Relaxed structures: Hf3Te2

The amount of Ti in Hf3Te2 was varied, by putting it in place of one Hf atom (10-fold site) in cells of 45, 25 and 10 atoms. In each cell the atoms and the lattice relaxed.

Hf3Te2 (I4/mmm), relaxed in LDA (Quantum ESPRESSO):
{"group": "I4/mmm", "cell": {"a": 3.641, "c": 17.449}, "sites": [["Hf", "2a", 0, 0, 0], ["Hf", "4e", 0, 0, 0.4041], ["Te", "4e", 0, 0, 0.1708]]}

Ti substituting for Hf (10-fold site) in Hf3Te2 (I4/mmm), 3.7% Ti, relaxed in r2SCAN+D3(BJ) (our DFT code):
{"group": "I4/mmm", "cell": {"a": 11.029, "c": 18.161}, "sites": [["Hf", "4e", 0, 0, 0.4046], ["Hf", "8h", 0.1658, 0.1658, 0.5], ["Hf", "8i", 0, 0.3368, 0], ["Hf", "16m", 0.166, 0.166, 0.0919], ["Hf", "16n", 0, 0.3331, 0.4051], ["Te", "4e", 0, 0, 0.1628], ["Te", "16m", 0.1674, 0.1674, 0.3336], ["Te", "16n", 0, 0.3324, 0.166], ["Ti", "2a", 0, 0, 0]]}

Ti substituting for Hf (10-fold site) in Hf3Te2 (I4/mmm), 3.7% Ti, relaxed in rVV10 (our DFT code):
{"group": "I4/mmm", "cell": {"a": 11.165, "c": 18.426}, "sites": [["Hf", "4e", 0, 0, 0.4069], ["Hf", "8h", 0.166, 0.166, 0.5], ["Hf", "8i", 0, 0.3373, 0], ["Hf", "16m", 0.1658, 0.1658, 0.0898], ["Hf", "16n", 0, 0.3329, 0.4071], ["Te", "4e", 0, 0, 0.1633], ["Te", "16m", 0.1674, 0.1674, 0.3332], ["Te", "16n", 0, 0.3325, 0.1664], ["Ti", "2a", 0, 0, 0]]}

Ti substituting for Hf (10-fold site) in Hf3Te2 (I4/mmm), 3.7% Ti, relaxed in r2SCAN+rVV10 (our DFT code):
{"group": "I4/mmm", "cell": {"a": 11.04, "c": 18.211}, "sites": [["Hf", "4e", 0, 0, 0.405], ["Hf", "8h", 0.1658, 0.1658, 0.5], ["Hf", "8i", 0, 0.3368, 0], ["Hf", "16m", 0.166, 0.166, 0.0916], ["Hf", "16n", 0, 0.3331, 0.4054], ["Te", "4e", 0, 0, 0.1625], ["Te", "16m", 0.1674, 0.1674, 0.3339], ["Te", "16n", 0, 0.3324, 0.1657], ["Ti", "2a", 0, 0, 0]]}

Ti substituting for Hf (10-fold site) in Hf3Te2 (I4/mmm), 3.7% Ti, relaxed in HSE06+D3(BJ) (our DFT code):
{"group": "I4/mmm", "cell": {"a": 10.89, "c": 17.233}, "sites": [["Hf", "4e", 0, 0, 0.3978], ["Hf", "8h", 0.1656, 0.1656, 0.5], ["Hf", "8i", 0, 0.3369, 0], ["Hf", "16m", 0.1657, 0.1657, 0.0983], ["Hf", "16n", 0, 0.3332, 0.3985], ["Te", "4e", 0, 0, 0.1715], ["Te", "16m", 0.1674, 0.1674, 0.3255], ["Te", "16n", 0, 0.3323, 0.1743], ["Ti", "2a", 0, 0, 0]]}

Ti substituting for Hf (10-fold site) in Hf3Te2 (I4/mmm), 6.67% Ti, relaxed in r2SCAN+D3(BJ) (our DFT code):
{"group": "I4/m", "cell": {"a": 8.221, "c": 18.11}, "sites": [["Hf", "4e", 0, 0, 0.4047], ["Hf", "8h", 0.0971, 0.2978, 0.5], ["Hf", "16i", 0.0997, 0.2982, 0.0923], ["Te", "4e", 0, 0, 0.1635], ["Te", "16i", 0.0997, 0.3011, 0.3339], ["Ti", "2a", 0, 0, 0]]}

Ti substituting for Hf (10-fold site) in Hf3Te2 (I4/mmm), 6.67% Ti, relaxed in rVV10 (our DFT code):
{"group": "I4/m", "cell": {"a": 8.32, "c": 18.402}, "sites": [["Hf", "4e", 0, 0, 0.4062], ["Hf", "8h", 0.0967, 0.297, 0.5], ["Hf", "16i", 0.0995, 0.2977, 0.0902], ["Te", "4e", 0, 0, 0.164], ["Te", "16i", 0.0996, 0.3012, 0.3337], ["Ti", "2a", 0, 0, 0]]}

Ti substituting for Hf (10-fold site) in Hf3Te2 (I4/mmm), 6.67% Ti, relaxed in r2SCAN+rVV10 (our DFT code):
{"group": "I4/m", "cell": {"a": 8.229, "c": 18.166}, "sites": [["Hf", "4e", 0, 0, 0.4049], ["Hf", "8h", 0.097, 0.2977, 0.5], ["Hf", "16i", 0.0997, 0.2981, 0.092], ["Te", "4e", 0, 0, 0.1631], ["Te", "16i", 0.0997, 0.3011, 0.3343], ["Ti", "2a", 0, 0, 0]]}

Ti substituting for Hf (10-fold site) in Hf3Te2 (I4/mmm), 6.67% Ti, relaxed in HSE06+D3(BJ) (our DFT code):
{"group": "I4/m", "cell": {"a": 8.117, "c": 17.187}, "sites": [["Hf", "4e", 0, 0, 0.3977], ["Hf", "8h", 0.097, 0.2969, 0.5], ["Hf", "16i", 0.0996, 0.2978, 0.0985], ["Te", "4e", 0, 0, 0.1719], ["Te", "16i", 0.0999, 0.3012, 0.3259], ["Ti", "2a", 0, 0, 0]]}

Ti substituting for Hf (10-fold site) in Hf3Te2 (I4/mmm), 16.7% Ti, relaxed in r2SCAN+D3(BJ) (our DFT code):
10
Lattice="-3.6647 3.6647 0 3.6651 3.6651 0 1.8326 1.8326 -8.9989" pbc="T T T"
Hf 0 3.665 -7.343
Hf 3.665 3.665 -7.342
Te 1.833 1.833 -6.054
Te 1.833 5.498 -6
Te 0 3.665 -2.999
Te 3.665 3.665 -2.944
Hf 1.833 1.833 -1.657
Hf 1.833 5.498 -1.656
Ti 0 0 0
Hf 0 3.665 0

Ti substituting for Hf (10-fold site) in Hf3Te2 (I4/mmm), 16.7% Ti, relaxed in rVV10 (our DFT code):
10
Lattice="-3.7106 3.7106 0 3.7111 3.7111 0 1.8555 1.8555 -9.1304" pbc="T T T"
Hf 0 3.711 -7.488
Hf 3.711 3.711 -7.486
Te 1.856 1.856 -6.139
Te 1.856 5.566 -6.078
Te 0 3.711 -3.053
Te 3.711 3.711 -2.992
Hf 1.856 1.856 -1.645
Hf 1.856 5.566 -1.642
Ti 0 0 0
Hf 0 3.711 0

Ti substituting for Hf (10-fold site) in Hf3Te2 (I4/mmm), 16.7% Ti, relaxed in LDA (Quantum ESPRESSO):
10
Lattice="-3.6305 3.6305 0 3.6313 3.6313 0 1.8156 1.8156 -8.5964" pbc="T T T"
Hf 0 3.631 -6.986
Hf 3.631 3.631 -6.982
Te 1.816 1.816 -5.703
Te 1.816 5.447 -5.64
Te 0 3.631 -2.957
Te 3.631 3.631 -2.893
Hf 1.816 1.816 -1.614
Hf 1.816 5.447 -1.61
Ti 0 0 0
Hf 0 3.631 0

Ti substituting for Hf (10-fold site) in Hf3Te2 (I4/mmm), 16.7% Ti, relaxed in r2SCAN+rVV10 (our DFT code):
10
Lattice="-3.669 3.669 0 3.6694 3.6694 0 1.8347 1.8347 -9.0301" pbc="T T T"
Hf 0 3.669 -7.374
Hf 3.669 3.669 -7.372
Te 1.835 1.835 -6.083
Te 1.835 5.504 -6.028
Te 0 3.669 -3.002
Te 3.669 3.669 -2.947
Hf 1.835 1.835 -1.658
Hf 1.835 5.504 -1.657
Ti 0 0 0
Hf 0 3.669 0

Ti substituting for Hf (10-fold site) in Hf3Te2 (I4/mmm), 16.7% Ti, relaxed in HSE06+D3(BJ) (our DFT code):
10
Lattice="-3.6222 3.6222 0 3.623 3.623 0 1.8115 1.8115 -8.5261" pbc="T T T"
Hf 0 3.623 -6.868
Hf 3.623 3.623 -6.867
Te 1.811 1.811 -5.606
Te 1.812 5.434 -5.557
Te 0 3.623 -2.969
Te 3.623 3.623 -2.92
Hf 1.811 1.811 -1.659
Hf 1.812 5.434 -1.658
Ti 0 0 0
Hf 0 3.623 0
